Relaxed structures: LaYO3

In LaYO3, a fraction x of the Y atoms was replaced by Sc. Every composition used one cell of 10 atoms with 2 of these sites, and the atoms and the lattice relaxed.

LaYO3 (P-6m2), relaxed in vdW-DF3-opt2 (Quantum ESPRESSO):
{"group": "P-6m2", "cell": {"a": 6.138, "c": 3.148}, "sites": [["La", "1d", "1/3", "2/3", 0.5], ["O", "3j", 0.1591, 0.3183, 0], ["Y", "1b", 0, 0, 0.5]]}

La2YScO6 (P-6m2), relaxed in vdW-DF3-opt2 (Quantum ESPRESSO):
{"group": "P-6m2", "cell": {"a": 6.051, "c": 6.167}, "sites": [["La", "1c", "1/3", "2/3", 0], ["La", "1d", "1/3", "2/3", 0.5], ["O", "6n", 0.1554, 0.3108, 0.243], ["Sc", "1a", 0, 0, 0], ["Y", "1b", 0, 0, 0.5]]}

La2YScO6 (P-6m2), relaxed in r2SCAN+D3(BJ) (our DFT code):
{"group": "P-6m2", "cell": {"a": 6.053, "c": 6.16}, "sites": [["La", "1c", "1/3", "2/3", 0], ["La", "1d", "1/3", "2/3", 0.5], ["O", "6n", 0.1551, 0.3103, 0.2429], ["Sc", "1a", 0, 0, 0], ["Y", "1b", 0, 0, 0.5]]}

La2YScO6 (P-6m2), relaxed in LDA (CP2K):
{"group": "P-6m2", "cell": {"a": 5.984, "c": 6.101}, "sites": [["La", "1c", "1/3", "2/3", 0], ["La", "1d", "1/3", "2/3", 0.5], ["O", "6n", 0.1546, 0.3091, 0.2431], ["Sc", "1a", 0, 0, 0], ["Y", "1b", 0, 0, 0.5]]}

LaScO3 (P-6m2), relaxed in vdW-DF3-opt2 (Quantum ESPRESSO):
{"group": "P-6m2", "cell": {"a": 5.96, "c": 3.011}, "sites": [["La", "1f", "2/3", "1/3", 0.5], ["O", "3j", 0.3033, 0.1516, 0], ["Sc", "1b", 0, 0, 0.5]]}

LaScO3 (P-6m2), relaxed in LDA (CP2K):
{"group": "P-6m2", "cell": {"a": 5.896, "c": 2.982}, "sites": [["La", "1d", "1/3", "2/3", 0.5], ["O", "3j", 0.1509, 0.3018, 0], ["Sc", "1b", 0, 0, 0.5]]}
